Relaxed structures: NbCrNi14

One point defect at a time was put into NbCrNi14: Ni vacancy (site 2 of 5); Ni vacancy (site 3 of 5); Nb-on-Ni antisite (site 5 of 5). The perfect cell has 32 atoms. Its lattice was held, and the atoms relaxed.

NbCrNi14 (P4/mmm), spin-polarized, relaxed in PBEsol:
{"group": "P4/mmm", "cell": {"a": 4.976, "c": 6.975}, "sites": [["Cr", "1c", 0.5, 0.5, 0], ["Nb", "1a", 0, 0, 0], ["Ni", "1b", 0, 0, 0.5], ["Ni", "1d", 0.5, 0.5, 0.5], ["Ni", "2e", 0, 0.5, 0.5], ["Ni", "2f", 0, 0.5, 0], ["Ni", "8r", 0.2544, 0.2544, 0.2527]]}

NbCrNi14 (P4/mmm), spin-polarized, relaxed in r2SCAN (doubtful):
{"group": "P4/mmm", "cell": {"a": 5.005, "c": 7.042}, "sites": [["Cr", "1c", 0.5, 0.5, 0], ["Nb", "1a", 0, 0, 0], ["Ni", "1b", 0, 0, 0.5], ["Ni", "1d", 0.5, 0.5, 0.5], ["Ni", "2e", 0, 0.5, 0.5], ["Ni", "2f", 0, 0.5, 0], ["Ni", "8r", 0.2528, 0.2528, 0.2566]]}

A neutral Ni vacancy (site 2 of 5) in NbCrNi14 (P4/mmm), 32-atom cell, spin-polarized, relaxed in PBEsol:
{"group": "I4/mmm", "cell": {"a": 7.037, "c": 13.95}, "sites": [["Cr", "4e", 0, 0, 0.2519], ["Nb", "4d", 0, 0.5, 0.25], ["Ni", "2a", 0, 0, 0], ["Ni", "4c", 0, 0.5, 0], ["Ni", "8f", 0.25, 0.25, 0.25], ["Ni", "8h", 0.2476, 0.2476, 0], ["Ni", "16n", 0, 0.2424, 0.3792], ["Ni", "16n", 0, 0.2456, 0.1244]]}

A neutral Ni vacancy (site 2 of 5) in NbCrNi14 (P4/mmm), 32-atom cell, spin-polarized, relaxed in r2SCAN (doubtful):
{"group": "I4/mmm", "cell": {"a": 7.078, "c": 14.084}, "sites": [["Cr", "4e", 0, 0, 0.2514], ["Nb", "4d", 0, 0.5, 0.25], ["Ni", "2a", 0, 0, 0], ["Ni", "4c", 0, 0.5, 0], ["Ni", "8f", 0.25, 0.25, 0.25], ["Ni", "8h", 0.2482, 0.2482, 0], ["Ni", "16n", 0, 0.2434, 0.3815], ["Ni", "16n", 0, 0.2475, 0.1224]]}

A neutral Ni vacancy (site 3 of 5) in NbCrNi14 (P4/mmm), 32-atom cell, spin-polarized, relaxed in PBEsol:
{"group": "Fmmm", "cell": {"a": 9.952, "b": 9.952, "c": 13.95}, "sites": [["Cr", "8c", 0, 0.25, 0.25], ["Nb", "8d", 0.25, 0, 0.25], ["Ni", "4b", 0, 0, 0.5], ["Ni", "8e", 0.25, 0.25, 0], ["Ni", "8f", 0.25, 0.25, 0.25], ["Ni", "8g", 0.2493, 0, 0], ["Ni", "8h", 0, 0.249, 0], ["Ni", "8i", 0, 0, 0.2487], ["Ni", "32p", 0.1222, 0.1263, 0.1222], ["Ni", "32p", 0.1229, 0.1272, 0.3765]]}

A neutral Ni vacancy (site 3 of 5) in NbCrNi14 (P4/mmm), 32-atom cell, spin-polarized, relaxed in r2SCAN (doubtful):
{"group": "Fmmm", "cell": {"a": 10.01, "b": 10.01, "c": 14.084}, "sites": [["Cr", "8c", 0, 0.25, 0.25], ["Nb", "8d", 0.25, 0, 0.25], ["Ni", "4b", 0, 0, 0.5], ["Ni", "8e", 0.25, 0.25, 0], ["Ni", "8f", 0.25, 0.25, 0.25], ["Ni", "8g", 0.2473, 0, 0], ["Ni", "8h", 0, 0.2494, 0], ["Ni", "8i", 0, 0, 0.2489], ["Ni", "32p", 0.1241, 0.1265, 0.1206], ["Ni", "32p", 0.1249, 0.1271, 0.3784]]}

A neutral Nb-on-Ni antisite (site 5 of 5) in NbCrNi14 (P4/mmm), 32-atom cell, spin-polarized, relaxed in PBEsol:
32
Lattice="-4.9761 4.9761 0 -4.9761 -4.9761 0 4.9761 0 6.9752" pbc="T T T"
Ni -6.246 -1.27 1.746
Ni -1.261 -1.261 1.736
Ni -1.282 1.244 1.749
Ni -3.732 3.694 1.749
Ni -3.705 -1.208 1.771
Ni -6.184 1.271 1.771
Ni -3.708 1.269 1.753
Nb -3.697 -3.697 1.954
Ni -2.443 -2.443 3.495
Ni -4.962 0.014 3.501
Ni -2.494 0.019 3.493
Ni -0.037 -0.037 3.511
Ni -4.957 2.482 3.493
Ni -2.499 2.477 3.483
Ni -0.063 2.542 3.52
Ni -2.434 4.913 3.52
Ni -1.272 -3.69 5.203
Ni -3.69 -1.272 5.203
Ni -1.264 -1.264 5.236
Ni 1.25 -1.27 5.212
Ni -3.706 1.27 5.225
Ni -1.27 1.25 5.212
Ni 1.262 1.262 5.183
Ni -1.276 3.7 5.233
Cr -2.451 2.526 6.924
Nb -0.06 4.916 6.87
Cr -2.484 -2.484 6.971
Ni 0.009 -2.513 6.954
Ni -2.513 0.009 6.954
Nb -0.011 -0.011 6.965
Ni 2.46 0.028 6.956
Ni 0.028 2.46 6.956

A neutral Nb-on-Ni antisite (site 5 of 5) in NbCrNi14 (P4/mmm), 32-atom cell, spin-polarized, relaxed in r2SCAN (doubtful):
32
Lattice="-5.0049 5.0049 0 -5.0049 -5.0049 0 5.0049 0 7.0421" pbc="T T T"
Cr -7.5 -2.495 0.004
Ni -6.271 -1.266 1.784
Ni -1.257 -1.257 1.781
Ni -3.735 -1.204 1.811
Ni -6.209 1.27 1.811
Ni -3.733 1.272 1.785
Ni -1.276 1.25 1.789
Ni -3.754 3.729 1.789
Nb -3.715 -3.715 1.954
Ni -2.465 -2.465 3.536
Ni -4.995 0.01 3.532
Ni -2.504 0.015 3.52
Ni -0.025 -0.025 3.544
Ni -4.99 2.501 3.52
Ni -2.513 2.492 3.516
Ni -0.06 2.549 3.565
Ni -2.456 4.945 3.565
Ni -1.27 -3.721 5.225
Ni -3.721 -1.27 5.225
Ni 1.253 -1.279 5.235
Ni -3.739 1.266 5.242
Ni -1.279 1.253 5.235
Ni 1.263 1.263 5.227
Ni -1.267 -1.267 5.259
Ni -1.273 3.732 5.263
Nb -0.069 4.936 6.938
Ni 0.013 -2.529 7.014
Ni -2.529 0.013 7.014
Nb -0.017 -0.017 7.037
Ni 2.472 0.022 7.035
Cr -2.47 2.535 7.006
Ni 0.022 2.472 7.035
